Relaxed structures: InTaO4

A uniaxial stress strained InTaO4 along [100]. Positive strain is tensile. The atoms and the rest of the lattice relaxed, so that the only stress is the imposed one.

InTaO4 (P2/c), relaxed in LAK (VASP):
{"group": "P2/c", "cell": {"a": 4.88, "b": 5.854, "c": 5.212, "beta": 91.25}, "sites": [["In", "2f", 0.5, 0.3207, 0.75], ["O", "4g", 0.2136, 0.1031, 0.9376], ["O", "4g", 0.2595, 0.38, 0.4003], ["Ta", "2e", 0, 0.1756, 0.25]]}

InTaO4 (P2/c), -1% uniaxial strain along [100], relaxed in PBEsol (VASP):
{"group": "P2/c", "cell": {"a": 4.792, "b": 5.835, "c": 5.186, "beta": 91.24}, "sites": [["In", "2f", 0.5, 0.3256, 0.75], ["O", "4g", 0.2157, 0.1026, 0.9356], ["O", "4g", 0.2595, 0.379, 0.4004], ["Ta", "2e", 0, 0.1699, 0.25]]}

InTaO4 (P2/c), -1% uniaxial strain along [100], relaxed in LAK (VASP):
{"group": "P2/c", "cell": {"a": 4.831, "b": 5.878, "c": 5.228, "beta": 91.22}, "sites": [["In", "2f", 0.5, 0.322, 0.75], ["O", "4g", 0.2148, 0.1031, 0.9377], ["O", "4g", 0.2593, 0.3795, 0.4002], ["Ta", "2e", 0, 0.1743, 0.25]]}

InTaO4 (P2/c), -2% uniaxial strain along [100], relaxed in PBEsol (VASP):
{"group": "P2/c", "cell": {"a": 4.744, "b": 5.862, "c": 5.203, "beta": 91.22}, "sites": [["In", "2f", 0.5, 0.3276, 0.75], ["O", "4g", 0.217, 0.1027, 0.9355], ["O", "4g", 0.2592, 0.3783, 0.4004], ["Ta", "2e", 0, 0.1682, 0.25]]}

InTaO4 (P2/c), -2% uniaxial strain along [100], relaxed in LAK (VASP):
{"group": "P2/c", "cell": {"a": 4.783, "b": 5.904, "c": 5.245, "beta": 91.19}, "sites": [["In", "2f", 0.5, 0.3245, 0.75], ["O", "4g", 0.216, 0.1034, 0.9374], ["O", "4g", 0.2591, 0.3786, 0.4001], ["Ta", "2e", 0, 0.1724, 0.25]]}

InTaO4 (P2/c), -3% uniaxial strain along [100], relaxed in PBEsol (VASP):
{"group": "P2/c", "cell": {"a": 4.695, "b": 5.889, "c": 5.22, "beta": 91.2}, "sites": [["In", "2f", 0.5, 0.3296, 0.75], ["O", "4g", 0.2183, 0.1029, 0.9354], ["O", "4g", 0.2588, 0.3775, 0.4004], ["Ta", "2e", 0, 0.1664, 0.25]]}

InTaO4 (P2/c), -3% uniaxial strain along [100], relaxed in LAK (VASP):
{"group": "P2/c", "cell": {"a": 4.734, "b": 5.931, "c": 5.264, "beta": 91.17}, "sites": [["In", "2f", 0.5, 0.3276, 0.75], ["O", "4g", 0.2172, 0.104, 0.937], ["O", "4g", 0.2588, 0.3775, 0.4], ["Ta", "2e", 0, 0.1701, 0.25]]}

InTaO4 (P2/c), -3% uniaxial strain along [100], other dimensions held, relaxed in PBEsol (VASP):
{"group": "P2/c", "cell": {"a": 4.695, "b": 5.808, "c": 5.169, "beta": 91.23}, "sites": [["In", "2f", 0.5, 0.3262, 0.75], ["O", "4g", 0.2202, 0.1005, 0.9369], ["O", "4g", 0.258, 0.382, 0.4019], ["Ta", "2e", 0, 0.1696, 0.25]]}

InTaO4 (P2/c), -3% uniaxial strain along [100], other dimensions held, relaxed in LAK (VASP):
{"group": "P2/c", "cell": {"a": 4.734, "b": 5.854, "c": 5.213, "beta": 91.21}, "sites": [["In", "2f", 0.5, 0.3242, 0.75], ["O", "4g", 0.2188, 0.1016, 0.9382], ["O", "4g", 0.2582, 0.3815, 0.4014], ["Ta", "2e", 0, 0.1729, 0.25]]}
